Relaxed structures: Li2YBiTe4

In Li2YBiTe4, every Y atom was replaced by Sc, La or Lu. Each began in the structure of Li2YBiTe4, and the atoms and the lattice relaxed within its symmetry.

Li2YBiTe4 (P2/m), relaxed in rMS-RPBEl (VASP):
{"group": "P2/m", "cell": {"a": 7.572, "b": 4.391, "c": 7.628, "beta": 109.65}, "sites": [["Bi", "1g", 0.5, 0, 0.5], ["Li", "1a", 0, 0, 0], ["Li", "1f", 0, 0.5, 0.5], ["Te", "2m", 0.2472, 0, 0.7509], ["Te", "2n", 0.2432, 0.5, 0.2447], ["Y", "1e", 0.5, 0.5, 0]]}

Li2YBiTe4 (P2/m), relaxed in rev-vdW-DF2 (CP2K):
{"group": "P2/m", "cell": {"a": 7.513, "b": 4.371, "c": 7.603, "beta": 109.76}, "sites": [["Bi", "1g", 0.5, 0, 0.5], ["Li", "1a", 0, 0, 0], ["Li", "1f", 0, 0.5, 0.5], ["Te", "2m", 0.2426, 0, 0.7534], ["Te", "2n", 0.2356, 0.5, 0.2374], ["Y", "1e", 0.5, 0.5, 0]]}

Li2ScBiTe4 (P2/m), relaxed in PBEsol (our DFT code):
{"group": "P2/m", "cell": {"a": 7.323, "b": 4.224, "c": 7.389, "beta": 109.6}, "sites": [["Bi", "1g", 0.5, 0, 0.5], ["Li", "1a", 0, 0, 0], ["Li", "1f", 0, 0.5, 0.5], ["Sc", "1e", 0.5, 0.5, 0], ["Te", "2m", 0.2523, 0, 0.7633], ["Te", "2n", 0.2408, 0.5, 0.2303]]}

Li2ScBiTe4 (P2/m), relaxed in r2SCAN (our DFT code):
{"group": "P2/m", "cell": {"a": 7.474, "b": 4.283, "c": 7.491, "beta": 109.52}, "sites": [["Bi", "1g", 0.5, 0, 0.5], ["Li", "1a", 0, 0, 0], ["Li", "1f", 0, 0.5, 0.5], ["Sc", "1e", 0.5, 0.5, 0], ["Te", "2m", 0.2566, 0, 0.7638], ["Te", "2n", 0.2461, 0.5, 0.2325]]}

Li2ScBiTe4 (P2/m), relaxed in rMS-RPBEl (VASP):
{"group": "P2/m", "cell": {"a": 7.499, "b": 4.3, "c": 7.508, "beta": 109.64}, "sites": [["Bi", "1g", 0.5, 0, 0.5], ["Li", "1a", 0, 0, 0], ["Li", "1e", 0.5, 0.5, 0], ["Sc", "1f", 0, 0.5, 0.5], ["Te", "2m", 0.2374, 0, 0.7432], ["Te", "2n", 0.2334, 0.5, 0.247]]}

Li2ScBiTe4 (P2/m), relaxed in rev-vdW-DF2 (CP2K):
{"group": "P2/m", "cell": {"a": 7.447, "b": 4.285, "c": 7.515, "beta": 109.65}, "sites": [["Bi", "1g", 0.5, 0, 0.5], ["Li", "1a", 0, 0, 0], ["Li", "1f", 0, 0.5, 0.5], ["Sc", "1e", 0.5, 0.5, 0], ["Te", "2m", 0.2535, 0, 0.7656], ["Te", "2n", 0.241, 0.5, 0.227]]}

Li2LaBiTe4 (P2/m), relaxed in PBEsol (our DFT code):
{"group": "P2/m", "cell": {"a": 7.402, "b": 4.426, "c": 7.635, "beta": 110.02}, "sites": [["Bi", "1g", 0.5, 0, 0.5], ["La", "1e", 0.5, 0.5, 0], ["Li", "1a", 0, 0, 0], ["Li", "1f", 0, 0.5, 0.5], ["Te", "2m", 0.2317, 0, 0.7391], ["Te", "2n", 0.2324, 0.5, 0.252]]}

Li2LaBiTe4 (P2/m), relaxed in rMS-RPBEl (VASP):
{"group": "P2/m", "cell": {"a": 7.581, "b": 4.499, "c": 7.771, "beta": 109.79}, "sites": [["Bi", "1g", 0.5, 0, 0.5], ["La", "1e", 0.5, 0.5, 0], ["Li", "1a", 0, 0, 0], ["Li", "1f", 0, 0.5, 0.5], ["Te", "2m", 0.2384, 0, 0.7403], ["Te", "2n", 0.2398, 0.5, 0.2556]]}

Li2LuBiTe4 (P2/m), relaxed in PBEsol (our DFT code):
{"group": "P2/m", "cell": {"a": 7.368, "b": 4.28, "c": 7.454, "beta": 109.73}, "sites": [["Bi", "1g", 0.5, 0, 0.5], ["Li", "1a", 0, 0, 0], ["Li", "1f", 0, 0.5, 0.5], ["Lu", "1e", 0.5, 0.5, 0], ["Te", "2m", 0.2453, 0, 0.7551], ["Te", "2n", 0.2379, 0.5, 0.237]]}

Li2LuBiTe4 (P2/m), relaxed in rMS-RPBEl (VASP):
{"group": "P2/m", "cell": {"a": 7.543, "b": 4.337, "c": 7.554, "beta": 109.66}, "sites": [["Bi", "1g", 0.5, 0, 0.5], ["Li", "1a", 0, 0, 0], ["Li", "1f", 0, 0.5, 0.5], ["Lu", "1e", 0.5, 0.5, 0], ["Te", "2m", 0.2512, 0, 0.7561], ["Te", "2n", 0.2445, 0.5, 0.2389]]}

Li2ScBiTe4 (P2/m), held on the lattice of Li2YBiTe4, relaxed in HSE06 (our DFT code):
{"group": "P2/m", "cell": {"a": 7.486, "b": 4.352, "c": 7.57, "beta": 109.69}, "sites": [["Bi", "1g", 0.5, 0, 0.5], ["Li", "1a", 0, 0, 0], ["Li", "1f", 0, 0.5, 0.5], ["Sc", "1e", 0.5, 0.5, 0], ["Te", "2m", 0.26, 0, 0.7655], ["Te", "2n", 0.2509, 0.5, 0.2344]]}

Li2ScBiTe4 (P2/m), held on the lattice of Li2YBiTe4, relaxed in PBEsol (our DFT code):
{"group": "P2/m", "cell": {"a": 7.378, "b": 4.314, "c": 7.5, "beta": 109.82}, "sites": [["Bi", "1g", 0.5, 0, 0.5], ["Li", "1a", 0, 0, 0], ["Li", "1f", 0, 0.5, 0.5], ["Sc", "1e", 0.5, 0.5, 0], ["Te", "2m", 0.2566, 0, 0.7651], ["Te", "2n", 0.2459, 0.5, 0.2318]]}

Li2ScBiTe4 (P2/m), held on the lattice of Li2YBiTe4, relaxed in r2SCAN (our DFT code):
{"group": "P2/m", "cell": {"a": 7.538, "b": 4.376, "c": 7.61, "beta": 109.71}, "sites": [["Bi", "1g", 0.5, 0, 0.5], ["Li", "1a", 0, 0, 0], ["Li", "1f", 0, 0.5, 0.5], ["Sc", "1e", 0.5, 0.5, 0], ["Te", "2m", 0.2608, 0, 0.7656], ["Te", "2n", 0.2514, 0.5, 0.2342]]}

Li2ScBiTe4 (P2/m), held on the lattice of Li2YBiTe4, relaxed in rMS-RPBEl (VASP):
{"group": "P2/m", "cell": {"a": 7.572, "b": 4.391, "c": 7.628, "beta": 109.65}, "sites": [["Bi", "1g", 0.5, 0, 0.5], ["Li", "1a", 0, 0, 0], ["Li", "1f", 0, 0.5, 0.5], ["Sc", "1e", 0.5, 0.5, 0], ["Te", "2m", 0.2614, 0, 0.7649], ["Te", "2n", 0.2526, 0.5, 0.2359]]}
